Relaxed structures: Ti5NbRu6

The amount of Hf in Ti5NbRu6 was varied, by putting it in place of one Ti atom (site 3 of 3) in cells of 24 and 12 atoms. In each cell the atoms and the lattice relaxed.

Hf substituting for Ti (site 3 of 3) in Ti5NbRu6 (I4/mmm), 10% Hf, relaxed in r2SCAN (VASP):
{"group": "Cmmm", "cell": {"a": 6.194, "b": 18.611, "c": 6.191}, "sites": [["Hf", "2b", 0, 0.5, 0], ["Nb", "2a", 0, 0, 0], ["Nb", "2c", 0, 0.5, 0.5], ["Ru", "8m", 0.25, 0.25, 0.2501], ["Ru", "16r", 0.2475, 0.0859, 0.2526], ["Ti", "2d", 0, 0, 0.5], ["Ti", "4i", 0, 0.1684, 0], ["Ti", "4i", 0, 0.3315, 0], ["Ti", "4j", 0, 0.1674, 0.5], ["Ti", "4j", 0, 0.3313, 0.5]]}

Hf substituting for Ti (site 3 of 3) in Ti5NbRu6 (I4/mmm), 10% Hf, relaxed in PBEsol (VASP):
{"group": "Cmmm", "cell": {"a": 6.144, "b": 18.472, "c": 6.141}, "sites": [["Hf", "2b", 0, 0.5, 0], ["Nb", "2a", 0, 0, 0], ["Nb", "2c", 0, 0.5, 0.5], ["Ru", "8m", 0.25, 0.25, 0.2501], ["Ru", "16r", 0.2473, 0.0862, 0.2528], ["Ti", "2d", 0, 0, 0.5], ["Ti", "4i", 0, 0.1685, 0], ["Ti", "4i", 0, 0.3314, 0], ["Ti", "4j", 0, 0.1676, 0.5], ["Ti", "4j", 0, 0.3313, 0.5]]}

Hf substituting for Ti (site 3 of 3) in Ti5NbRu6 (I4/mmm), 20% Hf, relaxed in r2SCAN (VASP):
{"group": "I4/mmm", "cell": {"a": 4.401, "c": 18.667}, "sites": [["Hf", "2b", 0, 0, 0.5], ["Nb", "2a", 0, 0, 0], ["Ru", "4d", 0, 0.5, 0.25], ["Ru", "8g", 0, 0.5, 0.0869], ["Ti", "4e", 0, 0, 0.169], ["Ti", "4e", 0, 0, 0.3313]]}

Hf substituting for Ti (site 3 of 3) in Ti5NbRu6 (I4/mmm), 20% Hf, relaxed in PBEsol (VASP):
{"group": "I4/mmm", "cell": {"a": 4.364, "c": 18.548}, "sites": [["Hf", "2b", 0, 0, 0.5], ["Nb", "2a", 0, 0, 0], ["Ru", "4d", 0, 0.5, 0.25], ["Ru", "8g", 0, 0.5, 0.0874], ["Ti", "4e", 0, 0, 0.1691], ["Ti", "4e", 0, 0, 0.3312]]}
